Ca3ZnS4 (Pm-3m)

This crystal was built from Mg3CdO4 (Pm-3m) by replacing Cd by Zn, then replacing Mg by Ca, then replacing O by S.

How was it computed?
VASP relaxed the cell in r2SCAN, with PBE PAW potentials (S, Ca_sv, Zn), a 520 eV cutoff, Gaussian smearing of 0.02 eV. That geometry also served for the hybrid HSE06 (PySCF). A copy was also relaxed with PBEsol (VASP) and the machine-learned potential SevenNet-0.

Computing times, on virtual CPUs of a shared Intel Xeon server
Method | k-points | One run
r2SCAN (VASP) | 5×5×5 | not given
r2SCAN (GPAW) | 5×5×5 | 14 min on 6 CPUs
PBEsol (VASP) | 5×5×5 | not given
mBJ (VASP) | 5×5×5 | not given
HSE06 (PySCF) | 3×3×3 | not given
SevenNet-0 | n/a | under 1 s on 1 CPU
One run is the wall time to compute the 8-atom cell from scratch, at fixed geometry with those k-points, plus any analysis of its bands, orbitals and charges, which differs between methods.

A machine-learned potential finds that this structure, once disturbed, distorts and gains at least 71 meV per atom. The formation energy's elemental references include the S8 molecule.

Where are the atoms?
Cubic, Pm-3m (No. 221), with a = 5.579 Å
S 3d (0, 0, 1/2), 1b (1/2, 1/2, 1/2)
Ca 3c (0, 1/2, 1/2)
Zn 1a (0, 0, 0)

Ca has 6 S at 2.79 Å; Zn has 6 S at 2.79 Å.

What is known of its stability?
At 0 K, PBEsol finds it unstable, with imaginary vibration at the zone centre (down to 136i cm⁻¹).

What does the calculation predict?
Property | r2SCAN | HSE06 | PBEsol | SevenNet-0
Band gap (eV) | 0.12 | 0.33 | 0.00 | n/a
Formation energy (eV/atom) | −1.916 | n/a | −1.702 | −1.676
Volume per atom (Å³) | 21.70 | n/a | 21.01 | 21.93
Bulk modulus (GPa) | n/a | n/a | 65 | 64
Shear modulus (GPa) | n/a | n/a | 40 | 32
Debye temperature from elasticity (K) | n/a | n/a | 430 | 388
Highest TO phonon at Γ (cm⁻¹) | n/a | n/a | 295 | 265

The r2SCAN gap is so narrow that the bands may be crossed or inverted. mBJ in the program VASP disagrees on the band gap, giving 1.34 eV.